Crystal record: DyIrCo2 (R-3m)

The starting structure is that of CeIr3 (R-3m), with Ce replaced by Dy, and the Ir on one of its sites replaced by Co.

VASP relaxed the atoms and the lattice in PBE, with PBE PAW potentials (Co, Dy_3, Ir), a 520 eV cutoff, Gaussian smearing of 0.1 eV and 6×6×6 k-points along the computed cell's own vectors. The spins are collinear and spin–orbit coupling is left out, so no moment has an orbital part. An atom's moment is the part within a sphere round it, so the atoms' moments needn't add up to the cell's. In a test, such moments on V to Ni lay typically 0.2 to 0.4 μB from measured ordered moments. In a test, a search of spin orders like the one below ended with antiparallel spins for three in four known antiferromagnets, and with parallel ones for seven in eight ferromagnets.

Computing times, on virtual CPUs of a shared Intel Xeon server
Method | k-points | Work | Runs | Total CPU time
PBE (VASP) | 6×6×6 | 1 cell of 12 atoms, relaxed | 6 | 26 h
A total includes any relaxation, mostly from another method's geometry, and further runs for band edges, spin states, other properties or references, whose cells and meshes can differ.

The 4f electrons of Dy are frozen in the core, as in Dy³⁺, so no computed moment includes theirs. By Hund's rules the free ion has 10 μB, from spin and orbit together, and a crystal's field can lower that. The PBE formation energy is against the pure elements, each relaxed by the same method, and has no fitted corrections. In a test on known compounds, such values lay typically 0.05 eV per atom from measured enthalpies, and over 0.18 in one case of ten. It doesn't show whether the crystal is stable against other compounds.

Net spin moment of the 12-atom cell, without the 4f electrons of Dy: PBE gives 7.00 μB
Formation energy: PBE gives −0.310 eV/atom
Volume: PBE gives 15.51 Å³ per atom

In PBE the state given has parallel spins, and no gap or one of under 0.1 eV. Its spins started with sizes of 2.5 μB on Co. The crystal was first relaxed from a start with parallel spins, and two other patterns of signs were then tried at that geometry. The first state is the one given. The nearest other had antiparallel spins that cancel, and lay 9 meV per atom of Co above it. So small a difference leaves the true order open. The relaxation kept the symmetry of the atoms and their starting spins. Any distortions of under 0.02 Å were then averaged out.

The crystal is trigonal (R-3m). Its 12-atom cell in fractional coordinates:
a, b, c = 5.048, 5.048, 8.922 Å; α, β, γ = 90°, 106.43°, 120°
Co 0.8353 0.4177 0.7543
Co 0.3366 0.4177 0.7543
Co 0.3366 0.919 0.7543
Co 0.6634 0.081 0.2457
Co 0.1647 0.5823 0.2457
Co 0.6634 0.5823 0.2457
Dy 0 0 0
Dy 0.7215 0.8608 0.5823
Dy 0.2785 0.1392 0.4177
Ir 0 0.5 0.5
Ir 0.3346 0.6673 0.0019
Ir 0.6654 0.3327 0.9981

Spin moments in μB, without the 4f electrons of Dy, in the same order of atoms:
PBE: 1.10 1.10 1.10 1.10 1.10 1.10 −0.08 −0.25 −0.25 0.25 0.43 0.43